Crystal record: Ta3Cr3C4 (P3m1)

This crystal was derived from Ta3Mo3C4 (P3m1; itself made from Ta3C2 by substitution) by replacing Mo by Cr.

How was it computed?
Structure relaxed by PBE in the program GPAW. Also run on that structure: LDA (VASP). Relaxed separately: the machine-learned potential MACE-MPA-0.

Computing times, on virtual CPUs of a shared server
Method | k-points | One run
PBE (GPAW) | 11×11×1 | 27 min on 8 CPUs
LDA (VASP) | 11×11×1 | not given
MACE-MPA-0 | n/a | under 1 s on 1 CPU
One run is the wall time to compute the 20-atom cell from scratch, at fixed geometry with those k-points, plus any analysis of its bands, orbitals and charges, which differs between methods.

A machine-learned potential finds that this structure, once disturbed, distorts and gains at least 7 meV per atom. The formation energy's elemental references include diamond-cubic C. The spins were started parallel, and another order may lie lower.

Where are the atoms?
The crystal is trigonal (P3m1). Its primitive cell in POSCAR format:
Ta3Cr3C4
1.0
-1.5281 2.6468 0
-1.5281 -2.6468 0
0 0 27.8729
C Cr Ta
8 6 6
Direct
0.6667 0.3333 0.9165
0.3333 0.6667 0.238
0 0 0.5932
0.6667 0.3333 0.7562
0.3333 0.6667 0.0793
0 0 0.4162
0.6667 0.3333 0.3211
0.3333 0.6667 0.6747
0 0 0.88
0.6667 0.3333 0.2064
0 0 0.7148
0.3333 0.6667 0.95
0 0 0.2806
0.6667 0.3333 0.6353
0.3333 0.6667 0.5502
0.3333 0.6667 0.7993
0 0 0.1239
0.6667 0.3333 0.4617
0.6667 0.3333 0.0335
0.3333 0.6667 0.3689

What is known of its stability?
At 0 K, MACE-MPA-0 finds it unstable, with imaginary vibration in a supercell of 80 atoms (down to 51i cm⁻¹).

What does the calculation predict?
Method | Formation energy (eV/atom) | Spin moment per atom (μB) | Volume per atom (Å³) | Bulk modulus (GPa)
PBE | −0.237 | 0.20 | 11.27 | n/a
MACE-MPA-0 | −0.288 | n/a | 11.01 | 249
LDA | n/a | 0.15 | n/a | n/a

It has no band gap in PBE, and the states at the Fermi level are mainly Cr d.